Computed properties of Mg2InSbO6 (R3)

The starting structure is a calculated one, made by putting other elements into a structure from the Materials Project or the Crystallography Open Database and relaxing it with the learned potential PET-OMat.

How was it computed?
HSE06: hybrid DFT (our DFT code), gave the structure
r2SCAN: meta-GGA DFT (our DFT code), relaxed for itself
MACE-MPA-0: machine-learned potential, relaxed for itself
PBEsol: plane-wave DFT (our DFT code), relaxed for itself

Computing times, on virtual CPUs of a shared Intel Xeon server
Method | k-points | One run
HSE06 (our DFT code) | 6×6×6 | 4.4 min on 2 CPUs
HSE06 (VASP) | 3×3×3 | not given
PBEsol (our DFT code) | 6×6×6 | 79 s on 1 CPU
r2SCAN (our DFT code) | 6×6×6 | 1.9 min on 1 CPU
MS2 (VASP) | 6×6×6 | not given
HLE17 (VASP) | 6×6×6 | not given
DD-PBE0 (VASP) | 3×3×3 | not given
MACE-MPA-0 | n/a | under 1 s on 1 CPU
One run is the wall time to compute the 10-atom cell from scratch, at fixed geometry with those k-points, plus any analysis of its bands, orbitals and charges, which differs between methods. One run of DD-PBE0 (VASP) leaves out the run for its permittivity. Semilocal runs correct the energies, forces and stresses of HSE06 (VASP) for a coarse k-mesh, and a single run's time leaves them out.

Where are the atoms?
The crystal is trigonal, R3 (No. 146, hexagonal axes), with a = 5.239 Å, c = 14.087 Å. Its sites are O 9b (0.3247, 0.3726, 0.0602), 9b (0.3436, 0.0286, 0.2329); Mg 3a (0, 0, 0.0005), 3a (0, 0, 0.5061); In 3a (0, 0, 0.7896); Sb 3a (0, 0, 0.2994). Mg has 6 O at 2.02 to 2.20 Å; In has 6 O at 2.10 to 2.26 Å; Sb has 6 O at 1.97 to 2.02 Å.

What is known of its stability?
At 0 K, PBEsol finds no imaginary vibration at the zone centre.

What does the calculation predict?
Property | Method and value
Formation energy (eV/atom) | HSE06 gives −2.065, r2SCAN gives −2.246, MACE-MPA-0 gives −2.171, PBEsol gives −2.071
Mean static permittivity | PBEsol gives 11.3
Bulk modulus (GPa) | MACE-MPA-0 gives 156, PBEsol gives 156
Mean electronic permittivity | PBEsol gives 4.14
Shear modulus (GPa) | MACE-MPA-0 gives 80, PBEsol gives 80